Magnetic moments of Ca3Mn2Zn2P4 (C2/m)

The starting structure is that of Ca3Cu2Zn2P4 (P-3m1), with Cu replaced by Mn.

Method
VASP relaxed the atoms and the lattice in PBE, with PBE PAW potentials (P, Ca_pv, Mn_pv, Zn), a 520 eV cutoff, Gaussian smearing of 0.1 eV and 7×4×2 k-points along the computed cell's own vectors. The spins are collinear and spin–orbit coupling is left out, so no moment has an orbital part. An atom's moment is the part within a sphere round it, so the atoms' moments needn't add up to the cell's. In a test, such moments on V to Ni lay typically 0.2 to 0.4 μB from measured ordered moments. In a test, a search of spin orders like the one below ended with antiparallel spins for three in four known antiferromagnets, and with parallel ones for seven in eight ferromagnets.

Computing times, on virtual CPUs of a shared Intel Xeon server
Method | k-points | Work | Runs | Total CPU time
PBE (VASP) | 7×4×2 | 1 cell of 22 atoms, relaxed | 8 | 7.5 h
A total includes any relaxation, mostly from another method's geometry, and further runs for band edges, spin states, other properties or references, whose cells and meshes can differ.

The relaxed crystal lies within 0.1 Å of the higher symmetry P-3m1. In a test of crystals so near a higher symmetry, about one in twenty had stopped over 1 meV per atom short of its minimum. The PBE formation energy is against the pure elements, each relaxed by the same method, and has no fitted corrections. In a test on known compounds, such values lay typically 0.05 eV per atom from measured enthalpies, and over 0.18 in one case of ten. It doesn't show whether the crystal is stable against other compounds.

Structure
The crystal is monoclinic (C2/m). Its 22-atom cell in POSCAR format:
Ca3Mn2Zn2P4
1.0
4.0659 0 0
0 6.9902 0.0043
0 0.0094 15.3654
P Ca Mn Zn
8 6 4 4
Direct
0.5 0.1652 0.8586
0 0.3348 0.1414
0.5 0.1669 0.394
0 0.3331 0.606
0 0.6652 0.8586
0.5 0.8348 0.1414
0 0.6669 0.394
0.5 0.8331 0.606
0 0.0012 0.2777
0 0 0
0 0.9988 0.7223
0.5 0.5012 0.2777
0.5 0.5 0
0.5 0.4988 0.7223
0.5 0.1653 0.1403
0 0.3347 0.8597
0 0.6653 0.1403
0.5 0.8347 0.8597
0.5 0.167 0.5596
0 0.333 0.4404
0 0.667 0.5596
0.5 0.833 0.4404

Spin moments in μB, in the same order of atoms:
PBE: 0.00 0.00 0.00 0.00 0.00 0.00 0.00 0.00 −0.02 −0.04 −0.02 0.02 0.04 0.02 3.14 −3.14 −3.14 3.14 0.00 0.00 0.00 0.00

Results
Net spin moment of the 22-atom cell: PBE gives 0.00 μB
Formation energy: PBE gives −0.613 eV/atom
Volume: PBE gives 19.85 Å³ per atom

In PBE the state given has antiparallel spins that cancel, and no gap or one of under 0.1 eV. Its spins started with sizes of 4 μB on Mn. The cell was doubled to hold this order. The crystal was first relaxed from a start with parallel spins, and two other patterns of signs were then tried at that geometry. The lower lay 67 meV per atom of Mn below the first state, so it was relaxed in its turn and is the one given. The first had parallel spins, with a net moment of 14.25 μB for this cell. An order that wasn't tried may lie lower. The relaxation kept the symmetry of the atoms and their starting spins. Any distortions of under 0.02 Å were then averaged out. The crystal started in the space group P-3m1 and ended in C2/m. That change may belong to this one state at 0 K, and need not be seen in a sample.